Relaxed structures: La2PdCuO6

The outermost plane of O on both faces of a (11-20) film of La2PdCuO6 was replaced by S or Se. The film has 30 atoms in its cell. They relaxed, at the in-plane lattice that an earlier step gave it.

A (11-20) film of La2PdCuO6, about 8 Å thick, spin-polarized, relaxed in PBEsol:
30
Lattice="5.4368 0 0 -0.3991 7.8185 0 0 0 21.0307" pbc="T T F"
O 3.985 3.706 6.73
O 0.28 7.806 6.69
O 2.282 5.741 7.184
La 4.835 5.746 7.53
La 5.11 1.875 7.716
Cu 2.397 3.859 7.696
Pd 1.982 7.663 7.691
O 2.425 1.918 8.02
O 0.754 4.083 8.668
O 3.716 7.51 8.755
O 3.557 4.151 9.482
O 1.166 7.677 9.5
O 5.193 1.925 10.102
Cu 0 0 10.515
La 2.608 1.934 10.455
Pd -0.2 3.909 10.515
La 2.429 5.884 10.576
O -0.156 5.894 10.929
O 3.871 0.141 11.531
O 1.481 3.668 11.549
O 1.322 0.308 12.275
O 4.284 3.735 12.363
O 2.613 5.9 13.011
Pd 3.055 0.155 13.34
Cu 2.641 3.959 13.335
La -0.073 5.944 13.315
La 0.203 2.072 13.501
O 2.755 2.078 13.847
O 4.758 0.012 14.34
O 1.052 4.113 14.301

A (11-20) film of La2PdCuO6, about 8 Å thick, with S for the outermost O, relaxed in PBEsol:
30
Lattice="5.4368 0 0 -0.3991 7.8185 0 0 0 20.6509" pbc="T T F"
S 0.924 0.063 5.817
S 3.893 3.953 5.92
Pd 2.532 0.072 7.396
Cu 2.381 3.99 7.473
La 5.233 2.083 7.649
O 2.532 5.892 7.679
La 4.941 5.997 7.702
O 2.236 2.069 7.754
O 4.201 0.212 8.648
O 0.759 4.163 8.559
O 3.599 3.806 9.235
O 1.12 7.646 9.212
Cu 0 0 10.325
O 0.179 1.943 10.263
La 2.631 1.923 10.319
Pd -0.2 3.909 10.325
La 2.407 5.895 10.332
O 4.859 5.875 10.388
O 3.918 0.172 11.439
O 1.439 4.012 11.416
O 0.837 7.607 12.003
O 4.279 3.655 12.092
La 0.097 1.822 12.949
O 2.802 5.749 12.897
O 2.506 1.926 12.972
La -0.196 5.736 13.002
Cu 2.657 3.828 13.178
Pd 2.506 7.746 13.255
S 1.145 3.866 14.73
S 4.114 7.755 14.834

A (11-20) film of La2PdCuO6, about 8 Å thick, with Se for the outermost O, relaxed in PBEsol:
30
Lattice="5.4368 0 0 -0.3991 7.8185 0 0 0 20.6509" pbc="T T F"
Se 0.962 0.086 5.609
Se 3.904 4.007 5.724
Pd 2.569 0.09 7.356
Cu 2.4 4.012 7.459
O 2.22 2.082 7.718
La 5.253 2.122 7.669
O 2.584 5.909 7.665
La 4.978 6.043 7.738
O 0.793 4.208 8.589
O 4.206 0.265 8.662
O 3.639 3.74 9.184
O 1.103 7.631 9.2
Cu 0 0 10.325
La 2.649 1.905 10.31
O 0.227 1.951 10.284
Pd -0.2 3.909 10.325
La 2.389 5.913 10.341
O 4.811 5.867 10.367
O 3.934 0.187 11.451
O 1.399 4.078 11.466
O 0.832 7.554 11.989
O 4.245 3.611 12.062
La 0.06 1.776 12.913
O 2.818 5.736 12.933
O 2.454 1.909 12.985
La -0.215 5.697 12.982
Cu 2.637 3.806 13.192
Pd 2.469 7.728 13.294
Se 1.133 3.811 14.927
Se 4.076 7.733 15.042
